Computed properties of Ta2ZnBr5Cl (Cm)

Ta2ZnBr5Cl was derived from V2CdBr6 (C2/m) by replacing V by Ta, then replacing Cd by Zn, then replacing 16.7% of the Br by Cl in an ordered pattern.

How was it computed?
The geometry is from r2SCAN+D3(BJ) (VASP, 450 eV cutoff) under symmetry constraints. Values from rev-vdW-DF2 (VASP) follow a separate relaxation.

Computing times, on virtual CPUs of a shared Intel Xeon server
Method | k-points | One run
r2SCAN+D3(BJ) (VASP) | 10×10×4 | 4.4 min on 16 CPUs
rev-vdW-DF2 (VASP) | 10×10×4 | 2.2 min on 6 CPUs
One run is the wall time to compute the 9-atom cell from scratch, at fixed geometry with those k-points, plus any analysis of its bands, orbitals and charges, which differs between methods.

The formation energy's elemental references include the Br2 molecule. The density of states is a broadened average over interpolated bands, and can be 20% or more from the value at the Fermi level itself. A review of the runs doubts the density of states, as the average over energy may be far from the value at the Fermi level itself, and can even change the other way.

Where are the atoms?
data_Ta2ZnBr5Cl
_symmetry_space_group_name_H-M 'Cm'
_symmetry_Int_Tables_number 8
_cell_length_a 14.518
_cell_length_b 3.519
_cell_length_c 8.943
_cell_angle_alpha 90
_cell_angle_beta 111.34
_cell_angle_gamma 90
loop_
_atom_site_label
_atom_site_fract_x
_atom_site_fract_y
_atom_site_fract_z
Ta1 0.2986 0 0.6168
Ta2 0.6991 0 0.3803
Cl1 0.0418 0 0.2954
Br1 0.9647 0 0.7018
Br2 0.3261 0 0.3479
Br3 0.6714 0 0.6486
Br4 0.3606 0 0.9546
Br5 0.6383 0 0.0485
Zn1 0.9995 0 0.006

What is known of its stability?
Its r2SCAN+D3(BJ) energy of mixing from Ta2ZnBr6 and Ta2ZnCl6 in the C2/m structure is +9 meV/atom.

What does the calculation predict?
Property | r2SCAN+D3(BJ) | rev-vdW-DF2
Formation energy (eV/atom) | −0.984 | −0.902
Volume per atom (Å³) | 23.64 | 23.69
Density of states within 0.4 eV of E_F (states/eV per atom) | 0.43 | 0.44

It has no band gap in r2SCAN+D3(BJ), and the states at the Fermi level are mainly Ta d.